Relaxed structures: TaPt7

One point defect at a time was put into TaPt7: Ta-on-Pt antisite (next to 9 Pt and 3 Ta); O interstitial. The perfect cell has 32 atoms. Its lattice was held, and the atoms relaxed.

A neutral Ta-on-Pt antisite (next to 9 Pt and 3 Ta) in TaPt7 (C2/m), 32-atom cell, relaxed in r2SCAN:
32
Lattice="0 7.8287 0 3.5862 -3.9144 -7.1035 -8.9025 0 0.0179" pbc="T T T"
Ta -5.294 3.914 -7.081
Ta -0.782 -2.067 -7.046
Ta 3.432 0 -7.04
Ta -0.782 2.067 -7.046
Pt -3.496 -1.881 -6.269
Pt -3.496 1.881 -6.269
Pt 0.926 0 -6.193
Pt 0.921 3.914 -6.225
Pt -1.694 0 -5.468
Pt -1.744 3.914 -5.355
Pt -6.137 -1.991 -5.349
Pt -6.137 1.991 -5.349
Pt -4.389 0 -4.482
Pt 0.025 -1.949 -4.429
Pt 0.025 1.949 -4.429
Pt -4.398 3.914 -4.441
Pt -2.679 -1.961 -3.555
Pt -2.679 1.961 -3.555
Pt -7.107 0 -3.513
Pt -7.09 3.914 -3.519
Pt -0.941 3.914 -2.65
Pt -0.885 0 -2.648
Pt -5.368 1.945 -2.594
Pt -5.368 5.883 -2.594
Pt -3.604 0 -1.758
Pt 0.858 2.036 -1.708
Pt 0.858 5.793 -1.708
Pt -3.689 3.914 -1.629
Ta -6.286 3.914 -1.016
Pt -6.244 0 -0.855
Pt -1.775 1.943 -0.893
Pt -1.775 5.885 -0.893

A neutral Ta-on-Pt antisite (next to 9 Pt and 3 Ta) in TaPt7 (C2/m), 32-atom cell, relaxed in PBEsol:
32
Lattice="0 7.8042 0 3.5552 -3.9021 -7.0592 -8.8385 0 0.0112" pbc="T T T"
Ta -0.787 -2.051 -7.011
Ta 3.415 0 -7.002
Ta -0.787 2.051 -7.011
Ta -5.264 3.902 -7.043
Pt -3.484 -1.885 -6.225
Pt 0.907 0 -6.159
Pt -3.484 1.885 -6.225
Pt 0.906 3.902 -6.19
Pt -1.697 0 -5.421
Pt -6.11 -1.982 -5.317
Pt -6.11 1.982 -5.317
Pt -1.74 3.902 -5.319
Pt -4.368 0 -4.454
Pt 0.021 -1.944 -4.403
Pt 0.021 1.944 -4.403
Pt -4.378 3.902 -4.412
Pt -2.659 -1.954 -3.536
Pt -7.058 0 -3.5
Pt -2.659 1.954 -3.536
Pt -7.045 3.902 -3.504
Pt -0.879 0 -2.635
Pt -5.326 1.94 -2.589
Pt -0.925 3.902 -2.636
Pt -5.326 5.864 -2.589
Pt -3.573 0 -1.755
Pt -7.977 2.02 -1.691
Pt -7.977 5.784 -1.691
Pt -3.647 3.902 -1.641
Ta -6.234 3.902 -0.999
Pt -6.193 0 -0.856
Pt -1.76 1.939 -0.892
Pt -1.76 5.865 -0.892

A neutral O interstitial in TaPt7 (C2/m), 32-atom cell, relaxed in r2SCAN:
33
Lattice="0 7.8287 0 3.5862 -3.9144 -7.1035 -8.9025 0 0.0179" pbc="T T T"
Ta -0.884 1.931 -7.091
Ta -1.092 -1.785 -7.015
Pt -3.594 -1.973 -6.21
Pt 0.876 -0.002 -6.221
Pt -3.533 2.019 -6.2
Pt 1.006 3.76 -6.002
Pt 2.694 -1.984 -5.433
Pt -6.145 1.909 -5.361
Pt -1.685 3.928 -5.397
Pt -1.768 0.054 -5.327
Pt 0.031 -1.941 -4.458
Pt -4.47 -0.006 -4.522
Pt 0.02 1.898 -4.39
Pt -4.445 3.899 -4.443
Pt 1.792 -0.026 -3.558
Pt -2.672 5.818 -3.617
Pt -2.674 2.002 -3.524
Pt -7.103 3.886 -3.473
Pt -0.85 3.98 -2.719
Pt -5.419 5.819 -2.69
Pt -0.94 0.019 -2.625
Pt -5.358 1.932 -2.627
Pt -3.646 -0.223 -1.958
Pt -7.99 1.95 -1.707
Pt -3.641 3.923 -1.706
Pt 0.817 5.919 -1.717
Pt -1.591 2.138 -0.983
Pt -6.196 -0.002 -0.864
Pt -6.282 3.974 -0.857
Pt -1.806 5.872 -0.869
O -3.196 1.001 -0.456
Ta -8.887 3.965 0.002
Ta 0.006 7.812 -0.011

A neutral O interstitial in TaPt7 (C2/m), 32-atom cell, relaxed in PBEsol:
33
Lattice="0 7.8042 0 3.5552 -3.9021 -7.0592 -8.8385 0 0.0112" pbc="T T T"
Ta -0.882 1.929 -7.051
Ta -1.083 -1.783 -6.977
Pt -3.577 -1.965 -6.175
Pt 0.867 -0.001 -6.184
Pt -3.518 2.007 -6.167
Pt 0.985 3.749 -5.959
Pt 2.662 -1.977 -5.391
Pt -1.69 3.914 -5.36
Pt -1.765 0.051 -5.294
Pt -6.114 1.905 -5.325
Pt -4.444 -0.007 -4.493
Pt 0.024 -1.934 -4.43
Pt 0.011 1.893 -4.365
Pt -4.419 3.888 -4.422
Pt -2.655 5.799 -3.596
Pt 1.776 -0.022 -3.535
Pt -2.656 1.992 -3.508
Pt -7.053 3.876 -3.457
Pt -0.846 3.966 -2.698
Pt -5.374 5.804 -2.678
Pt -0.929 0.016 -2.614
Pt -5.313 1.93 -2.619
Pt -3.619 -0.212 -1.952
Pt -7.929 1.948 -1.709
Pt -3.604 3.911 -1.708
Pt 0.819 5.899 -1.714
Pt -1.584 2.125 -0.982
Pt -6.157 0 -0.866
Pt -6.23 3.961 -0.859
Pt -1.793 5.857 -0.866
O -3.157 0.983 -0.45
Ta -8.826 3.951 -0.006
Ta 0.003 7.791 -0.012
